Tetragonal Ba2Au4ZnGe3 from first principles

The starting structure is a calculated one from the Alexandria database (agm004511082).

Method
Structure relaxed by r2SCAN in our DFT code. Relaxed separately: the machine-learned potential PET-OMat-S and the hybrid HSE06 (our DFT code).

Computing times, on virtual CPUs of a shared AMD EPYC server
Method | k-points | One run
r2SCAN (our DFT code) | 7×7×3 | 92 s on 1 CPU
r2SCAN (VASP) | 7×7×3 | not given
mBEEF (VASP) | 7×7×3 | not given
r2SCAN+SOC (our DFT code) | 7×7×3 | 91 s on 2 CPUs
HSE06 (our DFT code) | 7×7×3 | 65 s on 6 CPUs
PET-OMat-S | n/a | under 1 s on 1 CPU
One run is the wall time to compute the 10-atom cell from scratch, at fixed geometry with those k-points, plus any analysis of its bands, orbitals and charges, which differs between methods.

HSE06 tends to make a metal's bands too wide and its moments too large, so a GGA is often nearer to measurement. The density of states is a broadened average over interpolated bands, and can be 20% or more from the value at the Fermi level itself. The k-mesh alone can make changes of about 3% in the density of states, so its trend here is hardly resolved.

Structure
The crystal is tetragonal (P-4m2). Its primitive cell in POSCAR format:
Ba2Au4ZnGe3
1.0
4.6611 0 0
0 4.6611 0
0 0 10.4299
Zn Ge Ba Au
1 3 2 4
Direct
0.5 0.5 0.5
0 0 0.5
0 0.5 0.8744
0.5 0 0.1256
0 0.5 0.2492
0.5 0 0.7508
0 0 0
0.5 0.5 0
0 0.5 0.6194
0.5 0 0.3806

Stability
At 0 K, PBEsol in our DFT code finds a vibration that is very soft or unstable, though HSE06 finds no imaginary vibration at the zone centre.

Properties
Formation energy (eV/atom): r2SCAN gives −0.547, PET-OMat-S gives −0.520, HSE06 gives −0.505
Bulk modulus (GPa): PET-OMat-S gives 61, HSE06 gives 68
Density of states within 0.4 eV of E_F (states/eV per atom): r2SCAN gives 0.41, HSE06 gives 0.35
Shear modulus (GPa): PET-OMat-S gives 21, HSE06 gives 30